Relaxed structures: Pt2Al3

Hydrostatic pressure was applied to Pt2Al3. The atoms and the lattice relaxed at each pressure.

Pt2Al3 (P63/mmc), relaxed in LDA (VASP):
{"group": "P6_3/mmc", "cell": {"a": 3.886, "c": 12.713}, "sites": [["Al", "2b", 0, 0, 0.25], ["Al", "4f", "1/3", "2/3", 0.5614], ["Pt", "4f", "1/3", "2/3", 0.141]]}

Pt2Al3 (P63/mmc), relaxed in LAK (VASP):
{"group": "P6_3/mmc", "cell": {"a": 3.938, "c": 12.852}, "sites": [["Al", "2b", 0, 0, 0.25], ["Al", "4f", "1/3", "2/3", 0.5612], ["Pt", "4f", "1/3", "2/3", 0.1395]]}

Pt2Al3 (P63/mmc), at 3 GPa, relaxed in r2SCAN (VASP):
{"group": "P6_3/mmc", "cell": {"a": 3.881, "c": 12.746}, "sites": [["Al", "2b", 0, 0, 0.25], ["Al", "4f", "1/3", "2/3", 0.5611], ["Pt", "4f", "1/3", "2/3", 0.1407]]}

Pt2Al3 (P63/mmc), at 3 GPa, relaxed in PBEsol (GPAW):
{"group": "P6_3/mmc", "cell": {"a": 3.879, "c": 12.744}, "sites": [["Al", "2b", 0, 0, 0.25], ["Al", "4f", "1/3", "2/3", 0.5612], ["Pt", "4f", "1/3", "2/3", 0.1415]]}

Pt2Al3 (P63/mmc), at 3 GPa, relaxed in LDA (VASP):
{"group": "P6_3/mmc", "cell": {"a": 3.855, "c": 12.668}, "sites": [["Al", "2b", 0, 0, 0.25], ["Al", "4f", "1/3", "2/3", 0.5611], ["Pt", "4f", "1/3", "2/3", 0.1413]]}

Pt2Al3 (P63/mmc), at 3 GPa, relaxed in r2SCAN-L (VASP):
{"group": "P6_3/mmc", "cell": {"a": 3.884, "c": 12.813}, "sites": [["Al", "2b", 0, 0, 0.25], ["Al", "4f", "1/3", "2/3", 0.5604], ["Pt", "4f", "1/3", "2/3", 0.1405]]}

Pt2Al3 (P63/mmc), at 3 GPa, relaxed in LAK (VASP):
{"group": "P6_3/mmc", "cell": {"a": 3.904, "c": 12.791}, "sites": [["Al", "2b", 0, 0, 0.25], ["Al", "4f", "1/3", "2/3", 0.561], ["Pt", "4f", "1/3", "2/3", 0.1399]]}

Pt2Al3 (P63/mmc), at 6 GPa, relaxed in r2SCAN (VASP):
{"group": "P6_3/mmc", "cell": {"a": 3.853, "c": 12.698}, "sites": [["Al", "2b", 0, 0, 0.25], ["Al", "4f", "1/3", "2/3", 0.5609], ["Pt", "4f", "1/3", "2/3", 0.141]]}

Pt2Al3 (P63/mmc), at 6 GPa, relaxed in PBEsol (GPAW):
{"group": "P6_3/mmc", "cell": {"a": 3.849, "c": 12.702}, "sites": [["Al", "2b", 0, 0, 0.25], ["Al", "4f", "1/3", "2/3", 0.5608], ["Pt", "4f", "1/3", "2/3", 0.1417]]}

Pt2Al3 (P63/mmc), at 6 GPa, relaxed in LDA (VASP):
{"group": "P6_3/mmc", "cell": {"a": 3.828, "c": 12.623}, "sites": [["Al", "2b", 0, 0, 0.25], ["Al", "4f", "1/3", "2/3", 0.5608], ["Pt", "4f", "1/3", "2/3", 0.1415]]}

Pt2Al3 (P63/mmc), at 6 GPa, relaxed in r2SCAN-L (VASP):
{"group": "P6_3/mmc", "cell": {"a": 3.855, "c": 12.762}, "sites": [["Al", "2b", 0, 0, 0.25], ["Al", "4f", "1/3", "2/3", 0.5602], ["Pt", "4f", "1/3", "2/3", 0.1408]]}

Pt2Al3 (P63/mmc), at 6 GPa, relaxed in LAK (VASP):
{"group": "P6_3/mmc", "cell": {"a": 3.874, "c": 12.738}, "sites": [["Al", "2b", 0, 0, 0.25], ["Al", "4f", "1/3", "2/3", 0.5607], ["Pt", "4f", "1/3", "2/3", 0.1403]]}

Pt2Al3 (P63/mmc), at 9 GPa, relaxed in r2SCAN (VASP):
{"group": "P6_3/mmc", "cell": {"a": 3.827, "c": 12.654}, "sites": [["Al", "2b", 0, 0, 0.25], ["Al", "4f", "1/3", "2/3", 0.5606], ["Pt", "4f", "1/3", "2/3", 0.1412]]}

Pt2Al3 (P63/mmc), at 9 GPa, relaxed in PBEsol (GPAW):
{"group": "P6_3/mmc", "cell": {"a": 3.822, "c": 12.661}, "sites": [["Al", "2b", 0, 0, 0.25], ["Al", "4f", "1/3", "2/3", 0.5605], ["Pt", "4f", "1/3", "2/3", 0.1419]]}

Pt2Al3 (P63/mmc), at 9 GPa, relaxed in LDA (VASP):
{"group": "P6_3/mmc", "cell": {"a": 3.801, "c": 12.584}, "sites": [["Al", "2b", 0, 0, 0.25], ["Al", "4f", "1/3", "2/3", 0.5605], ["Pt", "4f", "1/3", "2/3", 0.1417]]}

Pt2Al3 (P63/mmc), at 9 GPa, relaxed in r2SCAN-L (VASP):
{"group": "P6_3/mmc", "cell": {"a": 3.828, "c": 12.716}, "sites": [["Al", "2b", 0, 0, 0.25], ["Al", "4f", "1/3", "2/3", 0.56], ["Pt", "4f", "1/3", "2/3", 0.141]]}

Pt2Al3 (P63/mmc), at 9 GPa, relaxed in LAK (VASP):
{"group": "P6_3/mmc", "cell": {"a": 3.846, "c": 12.69}, "sites": [["Al", "2b", 0, 0, 0.25], ["Al", "4f", "1/3", "2/3", 0.5605], ["Pt", "4f", "1/3", "2/3", 0.1406]]}
